Cu4MnTe2Se2 (C2)

Cu4MnTe2Se2 was derived from Cu4MnSe4 (I-42m) by replacing 50% of the Se by Te in an ordered pattern.

How was it computed?
r2SCAN: meta-GGA DFT (VASP), gave the structure
PBEsol: plane-wave DFT (VASP), relaxed for itself
PET-OMat-S: machine-learned potential, relaxed for itself

Computing times, on virtual CPUs of a shared Intel Xeon server
Method | k-points | One run
r2SCAN (VASP) | 7×7×7 | not given
r2SCAN (GPAW) | 7×7×7 | 14 min on 8 CPUs
PBEsol (VASP) | 7×7×7 | not given
TM (VASP) | 7×7×7 | not given
HSE06 (VASP) | 4×4×4 | not given
PET-OMat-S | n/a | under 1 s on 1 CPU
PBEsol+DMFT (w2dynamics) | 6×6×6 | not given
One run is the wall time to compute the 9-atom cell from scratch, at fixed geometry with those k-points, plus any analysis of its bands, orbitals and charges, which differs between methods. DMFT's k-points and times are for primitive cells, which can have fewer atoms, and one run covers its bands and all the iterations of its loop.

r2SCAN tends to overstate a metal's moments. The formation energy's elemental references include antiferromagnetic fcc Mn. The density of states is a broadened average over interpolated bands, and can be 20% or more from the value at the Fermi level itself. The spins were started parallel, and another order may lie lower.

What does the calculation predict?
Formation energy (eV/atom): r2SCAN gives −0.269, PBEsol gives −0.123, PET-OMat-S gives −0.159
Spin moment per atom (μB): r2SCAN gives 0.38, PBEsol gives 0.33
Volume per atom (Å³): r2SCAN gives 21.32, PBEsol gives 20.45, PET-OMat-S gives 21.64
Bulk modulus (GPa): PET-OMat-S gives 55
Density of states within 0.4 eV of E_F (states/eV per atom): r2SCAN gives 0.47, PBEsol gives 0.41

It has no band gap in r2SCAN. Dynamical mean-field theory (PBEsol+DMFT in w2dynamics; U = 6 eV and J = 0.76 eV on Mn d; a static U of 3 eV on Se p and 2 eV on Te p) describes the paramagnet at 600 K. Such results depend on U and J, and some true Mott insulators stay metals. The paramagnet is a metal whose carriers scatter off the localised d electrons of Mn, so no mass enhancement is given. It has unscreened d moments of up to 3.8 μB.

What is known of its stability?
At 0 K, PET-OMat-S finds no imaginary vibration in a supercell of 72 atoms. Its r2SCAN energy of mixing from Cu4MnSe4 and Cu4MnTe4 in the I-42m structure is +5 meV/atom.

Where are the atoms?
The crystal is monoclinic (C2). Its primitive cell in extended XYZ format, in Å:
9
Lattice="-2.9432 2.8711 5.8575 2.7982 -2.8711 5.7857 2.9432 2.8711 -5.8575" pbc="T T T"
Mn 0 0.034 0
Cu 2.871 0.131 -0.036
Cu 0 2.845 0
Cu 0.144 -0.028 2.751
Cu 2.654 2.843 3.035
Se 4.284 1.475 -1.49
Se 1.458 1.475 1.418
Te -1.403 1.355 4.327
Te 1.258 1.355 7.316